Ta4AlGe (P4/mcc)

The starting structure is a calculated one from the Alexandria database (agm005877283).

r2SCAN: meta-GGA DFT (our DFT code), gave the structure
HSE06: hybrid DFT (our DFT code), at the r2SCAN geometry
PBEsol: plane-wave DFT (our DFT code), relaxed for itself
PET-OMat-S: machine-learned potential, relaxed for itself

Computing times, on virtual CPUs of a shared AMD EPYC server
Method | k-points | One run
r2SCAN (our DFT code) | 5×5×6 | 51 s on 1 CPU
r2SCAN (GPAW) | 5×5×6 | not given
PBEsol (our DFT code) | 5×5×6 | 25 s on 1 CPU
MVS (VASP) | 5×5×6 | not given
r2SCAN+SOC (our DFT code) | 5×5×6 | 69 s on 2 CPUs
HSE06 (our DFT code) | 5×5×6 | 1.7 min on 6 CPUs
HSE12s (our DFT code) | 5×5×6 | 77 s on 6 CPUs
PET-OMat-S | n/a | under 1 s on 1 CPU
One run is the wall time to compute the 12-atom cell from scratch, at fixed geometry with those k-points, plus any analysis of its bands, orbitals and charges, which differs between methods.

HSE06 tends to make a metal's bands too wide and its moments too large, so a GGA is often nearer to measurement. The density of states is a broadened average over interpolated bands, and can be 20% or more from the value at the Fermi level itself.

The crystal is tetragonal (P4/mcc). Its primitive cell in fractional coordinates:
a, b, c = 6.277, 6.277, 5.146 Å; α, β, γ = 90°, 90°, 90°
Al 0 0 0.25
Al 0 0 0.75
Ge 0.5 0.5 0.25
Ge 0.5 0.5 0.75
Ta 0.1608 0.3436 0
Ta 0.8392 0.6564 0
Ta 0.6564 0.1608 0
Ta 0.3436 0.8392 0
Ta 0.1608 0.6564 0.5
Ta 0.8392 0.3436 0.5
Ta 0.6564 0.8392 0.5
Ta 0.3436 0.1608 0.5

At 0 K, PBEsol finds no imaginary vibration at the zone centre.

Property | r2SCAN | HSE06 | PBEsol | PET-OMat-S
Formation energy (eV/atom) | −0.283 | n/a | −0.251 | −0.230
Volume per atom (Å³) | 16.90 | n/a | 16.65 | 17.17
Bulk modulus (GPa) | n/a | n/a | 202 | 190
Density of states within 0.4 eV of E_F (states/eV per atom) | 0.56 | 0.44 | 0.61 | n/a
Shear modulus (GPa) | n/a | n/a | 116 | 92
Debye temperature from elasticity (K) | n/a | n/a | 377 | 339
Highest phonon at Γ (cm⁻¹) | n/a | n/a | 479 | 452

It has no band gap in r2SCAN, and the states at the Fermi level are mainly Ta d. It has none in HSE06 or HSE12s either.